Magnetic moments of MgAgCrF6 (P321)

The starting structure is that of LiMnTiF6 (P321), with Ti replaced by Cr, Li replaced by Ag, and Mn replaced by Mg.

Method
VASP relaxed the atoms and the lattice in PBE+U, with PBE PAW potentials (F, Mg, Cr_pv, Ag), a 520 eV cutoff, Gaussian smearing of 0.05 eV, U = 3.7 eV on Cr d and 3×3×5 k-points along the computed cell's own vectors. r2SCAN was run once at that geometry, with no U, from the same starting spins. Its potential for Cr has the 3p shell in the core. The spins are collinear and spin–orbit coupling is left out, so no moment has an orbital part. An atom's moment is the part within a sphere round it, so the atoms' moments needn't add up to the cell's. In a test, such moments on V to Ni lay typically 0.2 to 0.4 μB from measured ordered moments. In a test, a search of spin orders like the one below ended with antiparallel spins for three in four known antiferromagnets, and with parallel ones for seven in eight ferromagnets.

Computing times, on virtual CPUs of a shared Intel Xeon server
Method | k-points | Work | Runs | Total CPU time
PBE+U (VASP) | 3×3×5 | 1 cell of 27 atoms, relaxed | 3 | 98 min
r2SCAN (VASP) | 3×3×5 | 1 cell of 27 atoms, fixed geometry | 1 | 88 min
A total includes any relaxation, mostly from another method's geometry, and further runs for band edges, spin states, other properties or references, whose cells and meshes can differ.

The PBE+U formation energy is against the pure elements, each relaxed by the same method but with no U on Cr. It includes the fitted corrections of Wang et al. (2021) that the Materials Project uses: −0.462 eV for each F and −1.999 eV for each Cr. In a test on known compounds, such values lay typically 0.05 eV per atom from measured enthalpies, and over 0.18 in one case of ten. It doesn't show whether the crystal is stable against other compounds.

Structure
The crystal is trigonal, P321 (No. 150), with a = 9.241 Å, c = 4.682 Å. These and the sites are of the conventional cell, and the computed one has 27 atoms.

Element | Site | Position | Spin moment in PBE+U (μB) | Spin moment in r2SCAN (μB)
F | 6g | 0.2562, 0.1298, 0.2632 | 0.00 | 0.01
F | 6g | 0.1955, 0.4033, 0.2421 | 0.00 | 0.01
F | 6g | 0.5261, 0.0756, 0.2530 | 0.00 | 0.01
Mg | 3e | 0, 0.6569, 0 | 0.00 | 0.00
Cr | 3f | 0, 0.3249, 1/2 | 2.91 | 2.86
Ag | 1a | 0, 0, 0 | 0.00 | 0.00
Ag | 2d | 1/3, 2/3, 0.4822 | 0.01 | 0.01

Results
Property | Method and value
Net spin moment of the 27-atom cell | PBE+U gives 9.00 μB, r2SCAN gives 9.00 μB
Formation energy | PBE+U gives −2.830 eV/atom
Volume | PBE+U gives 12.82 Å³ per atom

In PBE+U the state given has parallel spins, and a gap at the computed k-points. Its spins started with sizes of 4 μB on Cr. The crystal was first relaxed from a start with parallel spins, and one other pattern of signs was then tried at that geometry. The first state is the one given. The other had antiparallel spins that don't cancel, with a net moment of 3.00 μB for this cell, and lay within 1 meV per atom of Cr of it, above or below. So small a difference leaves the true order open. The relaxation kept the symmetry of the atoms and their starting spins. Any distortions of under 0.02 Å were then averaged out.